Relaxed structures: Mg2SiO4

In Mg2SiO4, every Si atom was replaced by Ge or Sn. Each began in the structure of Mg2SiO4, and the atoms and the lattice relaxed within its symmetry.

Mg2SiO4 (Cmc21), relaxed in HSE06 (VASP):
{"group": "Cmc2_1", "cell": {"a": 2.759, "b": 9.371, "c": 9.353}, "sites": [["Mg", "4a", 0, 0.1089, 0.9996], ["Mg", "4a", 0, 0.3612, 0.8313], ["O", "4a", 0, 0.0064, 0.7473], ["O", "4a", 0, 0.2472, 0.6394], ["O", "4a", 0, 0.2947, 0.3582], ["O", "4a", 0, 0.455, 0.0227], ["Si", "4a", 0, 0.3731, 0.1861]]}

Mg2SiO4 (Cmc21), relaxed in PBEsol (VASP):
{"group": "Cmc2_1", "cell": {"a": 2.772, "b": 9.399, "c": 9.377}, "sites": [["Mg", "4a", 0, 0.1092, 0.0003], ["Mg", "4a", 0, 0.3613, 0.8313], ["O", "4a", 0, 0.0058, 0.7472], ["O", "4a", 0, 0.2483, 0.639], ["O", "4a", 0, 0.2946, 0.3588], ["O", "4a", 0, 0.4551, 0.0221], ["Si", "4a", 0, 0.373, 0.1859]]}

Mg2GeO4 (Cmc21), relaxed in HSE06 (VASP):
{"group": "Cmc2_1", "cell": {"a": 2.854, "b": 9.587, "c": 9.565}, "sites": [["Ge", "4a", 0, 0.3719, 0.1857], ["Mg", "4a", 0, 0.1071, 0.9921], ["Mg", "4a", 0, 0.3614, 0.8313], ["O", "4a", 0, 0.0039, 0.7542], ["O", "4a", 0, 0.2543, 0.6395], ["O", "4a", 0, 0.2888, 0.3641], ["O", "4a", 0, 0.4601, 0.0178]]}

Mg2GeO4 (Cmc21), relaxed in PBEsol (VASP):
{"group": "Cmc2_1", "cell": {"a": 2.867, "b": 9.614, "c": 9.578}, "sites": [["Ge", "4a", 0, 0.3719, 0.1855], ["Mg", "4a", 0, 0.1078, 0.9946], ["Mg", "4a", 0, 0.3614, 0.8312], ["O", "4a", 0, 0.0027, 0.7534], ["O", "4a", 0, 0.2563, 0.6387], ["O", "4a", 0, 0.2888, 0.3647], ["O", "4a", 0, 0.4602, 0.0167]]}

Mg2SnO4 (Cmc21), unstable to distortion according to a learned potential, relaxed in HSE06 (VASP):
{"group": "Cmc2_1", "cell": {"a": 3.001, "b": 9.906, "c": 10.039}, "sites": [["Mg", "4a", 0, 0.1016, 0.9732], ["Mg", "4a", 0, 0.3613, 0.8342], ["O", "4a", 0, 0.0035, 0.7669], ["O", "4a", 0, 0.2655, 0.6443], ["O", "4a", 0, 0.2805, 0.3723], ["O", "4a", 0, 0.4672, 0.0095], ["Sn", "4a", 0, 0.3699, 0.1842]]}

Mg2SnO4 (Cmc21), unstable to distortion according to a learned potential, relaxed in PBEsol (VASP):
{"group": "Cmc2_1", "cell": {"a": 3.005, "b": 9.929, "c": 10.023}, "sites": [["Mg", "4a", 0, 0.1044, 0.9771], ["Mg", "4a", 0, 0.3629, 0.8337], ["O", "4a", 0, 0.0037, 0.7671], ["O", "4a", 0, 0.2692, 0.6418], ["O", "4a", 0, 0.2788, 0.3723], ["O", "4a", 0, 0.4681, 0.0089], ["Sn", "4a", 0, 0.369, 0.1838]]}

Mg2GeO4 (Cmc21), held on the lattice of Mg2SiO4, relaxed in HSE06 (VASP):
{"group": "Cmc2_1", "cell": {"a": 2.759, "b": 9.371, "c": 9.354}, "sites": [["Ge", "4a", 0, 0.372, 0.1853], ["Mg", "4a", 0, 0.112, 0.9998], ["Mg", "4a", 0, 0.3627, 0.8317], ["O", "4a", 0, 0.0019, 0.7509], ["O", "4a", 0, 0.2591, 0.6367], ["O", "4a", 0, 0.2886, 0.3648], ["O", "4a", 0, 0.4598, 0.0155]]}

Mg2GeO4 (Cmc21), held on the lattice of Mg2SiO4, relaxed in PBEsol (VASP):
{"group": "Cmc2_1", "cell": {"a": 2.772, "b": 9.398, "c": 9.377}, "sites": [["Ge", "4a", 0, 0.372, 0.1851], ["Mg", "4a", 0, 0.1119, 0.0006], ["Mg", "4a", 0, 0.3624, 0.8316], ["O", "4a", 0, 0.0008, 0.7508], ["O", "4a", 0, 0.2605, 0.6363], ["O", "4a", 0, 0.2887, 0.3656], ["O", "4a", 0, 0.4599, 0.0148]]}
